Computed properties of Pb2CuWSe6 (I4/m)

Pb2CuWSe6 was modelled from Pb2CuWO6 (I4/m; itself made from Sr2CdWO6 by substitution) by replacing O by Se.

How was it computed?
The geometry is from PBEsol (Quantum ESPRESSO, 50 Ry cutoff) under symmetry constraints. Values from the machine-learned potential PET-MAD-S 1.6 follow a separate relaxation.

Computing times, on virtual CPUs of a shared server
Method | k-points | One run
PBEsol (Quantum ESPRESSO) | 6×6×6 | 9.2 min on 8 CPUs
PET-MAD-S 1.6 | n/a | under 1 s on 1 CPU
One run is the wall time to compute the 10-atom cell from scratch, at fixed geometry with those k-points, plus any analysis of its bands, orbitals and charges, which differs between methods.

A machine-learned potential finds that this structure, once disturbed, distorts and gains at least 25 meV per atom. The density of states is a broadened average over interpolated bands, and can be 20% or more from the value at the Fermi level itself.

What does the calculation predict?
Property | PBEsol | PET-MAD-S 1.6
Formation energy (eV/atom) | −0.166 | n/a
Volume per atom (Å³) | 23.05 | 23.70
Density of states at E_F (states/eV per atom) | 0.70 | n/a

It has no band gap in PBEsol, and the states at the Fermi level are mainly Se p and W d.

What is known of its stability?
At 0 K, PET-MAD-S 1.6 finds it unstable, with imaginary vibration at the zone centre (down to 78i cm⁻¹).

Where are the atoms?
data_Pb2CuWSe6
_symmetry_space_group_name_H-M 'I4/m'
_symmetry_Int_Tables_number 87
_cell_length_a 6.399
_cell_length_b 6.399
_cell_length_c 11.259
_cell_angle_alpha 90
_cell_angle_beta 90
_cell_angle_gamma 90
loop_
_atom_site_label
_atom_site_fract_x
_atom_site_fract_y
_atom_site_fract_z
Se1 0.3524 0.1585 0
Se2 0 0 0.2278
Cu1 0 0 0.5
W1 0 0 0
Pb1 0 0.5 0.25